Relaxed structures: HfTiO4

The outermost plane of O on both faces of a (100) film of HfTiO4 was replaced by Se or Te. The film has 24 atoms in its cell. They relaxed, at the in-plane lattice that an earlier step gave it.

A (100) film of HfTiO4, about 12 Å thick (on the ordered crystal's own axes), relaxed in PBEsol:
24
Lattice="3.8634 0 0 0 6.7383 0 0 0 23.5921" pbc="T T F"
O 0 2.688 6.595
O 0 6.506 6.934
Hf 0 4.485 7.377
Ti 0 1.299 7.807
O 1.932 4.592 7.871
O 1.932 1.549 8.43
O 0 3.644 9.239
O 0 0.56 9.744
Ti 1.932 3.811 9.721
Hf 1.932 0.597 10.357
O 1.932 5.32 10.524
O 1.932 2.546 11.108
O 1.932 0.489 12.484
O 1.932 4.454 13.068
Hf 1.932 2.439 13.235
O 0 2.476 13.848
Ti 1.932 5.963 13.872
O 0 6.13 14.354
O 1.932 1.487 15.162
O 1.932 5.181 15.722
Ti 0 1.737 15.786
Hf 0 5.289 16.215
O 0 3.268 16.659
O 0 0.348 16.997

A (100) film of HfTiO4, about 12 Å thick (on the ordered crystal's own axes), with Se for the outermost O, relaxed in PBEsol:
24
Lattice="3.8634 0 0 0 6.7383 0 0 0 23.4016" pbc="T T F"
Se 0 2.774 5.696
O 0 6.694 6.922
Hf 0 4.718 7.249
Ti 0 1.454 7.83
O 1.932 4.715 7.783
O 1.932 1.674 8.419
O 0 3.543 8.987
Ti 1.932 3.752 9.537
O 0 0.569 9.709
Hf 1.932 0.551 10.316
O 1.932 5.26 10.383
O 1.932 2.555 11.01
O 1.932 0.481 12.392
O 1.932 4.514 13.019
Hf 1.932 2.484 13.085
O 0 2.466 13.693
Ti 1.932 6.022 13.865
O 0 6.23 14.415
O 1.932 1.361 14.982
Ti 0 1.582 15.572
O 1.932 5.059 15.619
Hf 0 5.055 16.153
O 0 3.08 16.479
Se 0 0.262 17.706

A (100) film of HfTiO4, about 12 Å thick (on the ordered crystal's own axes), with Te for the outermost O, relaxed in PBEsol:
24
Lattice="3.8634 0 0 0 6.7383 0 0 0 23.4016" pbc="T T F"
Te 0 2.707 5.401
O 0 6.677 6.946
Hf 0 4.711 7.204
O 1.932 4.649 7.729
Ti 0 1.43 7.879
O 1.932 1.658 8.433
O 0 3.505 8.941
Ti 1.932 3.718 9.495
O 0 0.563 9.746
Hf 1.932 0.527 10.342
O 1.932 5.238 10.335
O 1.932 2.556 11
O 1.932 0.479 12.402
Hf 1.932 2.508 13.059
O 1.932 4.536 13.067
O 0 2.472 13.655
Ti 1.932 6.055 13.907
O 0 6.269 14.461
O 1.932 1.377 14.968
Ti 0 1.606 15.522
O 1.932 5.125 15.672
Hf 0 5.063 16.198
O 0 3.097 16.456
Te 0 0.329 18.001
